Relaxed structures: Sr2MgMoO6

In Sr2MgMoO6, every Mo atom was replaced by Cr or W. Each began in the structure of Sr2MgMoO6, and the atoms and the lattice relaxed within its symmetry.

Sr2MgCrO6 (I4/m), relaxed in r2SCAN (our DFT code):
{"group": "I4/m", "cell": {"a": 5.454, "c": 7.718}, "sites": [["Cr", "2b", 0, 0, 0.5], ["Mg", "2a", 0, 0, 0], ["O", "4e", 0, 0, 0.2636], ["O", "8h", 0.2293, 0.2433, 0.5], ["Sr", "4d", 0, 0.5, 0.25]]}

Sr2MgWO6 (P-1), relaxed in PBEsol (our DFT code):
{"group": "P-1", "cell": {"a": 5.547, "b": 5.547, "c": 5.587, "alpha": 60.26, "beta": 60.25, "gamma": 90.0}, "sites": [["Mg", "1a", 0, 0, 0], ["O", "2i", 0.2177, 0.3001, 0.0002], ["O", "2i", 0.257, 0.2609, 0.4828], ["O", "2i", 0.302, 0.7839, 0.9966], ["Sr", "2i", 0.2497, 0.7497, 0.5], ["W", "1e", 0.5, 0.5, 0]]}

Sr2MgWO6 (P-1), relaxed in r2SCAN (our DFT code):
{"group": "P-1", "cell": {"a": 5.57, "b": 5.57, "c": 5.603, "alpha": 60.2, "beta": 60.2, "gamma": 90.0}, "sites": [["Mg", "1a", 0, 0, 0], ["O", "2i", 0.2238, 0.2946, 0], ["O", "2i", 0.2585, 0.2596, 0.482], ["O", "2i", 0.2951, 0.7767, 0.9989], ["Sr", "2i", 0.2499, 0.7499, 0.5], ["W", "1e", 0.5, 0.5, 0]]}

Sr2MgWO6 (P-1), relaxed in HSE06 (VASP):
{"group": "P-1", "cell": {"a": 5.575, "b": 5.575, "c": 5.604, "alpha": 60.18, "beta": 60.18, "gamma": 90.0}, "sites": [["Mg", "1a", 0, 0, 0], ["O", "2i", 0.2243, 0.7048, 0.0016], ["O", "2i", 0.2604, 0.2587, 0.4811], ["O", "2i", 0.2944, 0.2251, 0], ["Sr", "2i", 0.2501, 0.7501, 0.5], ["W", "1e", 0.5, 0.5, 0]]}
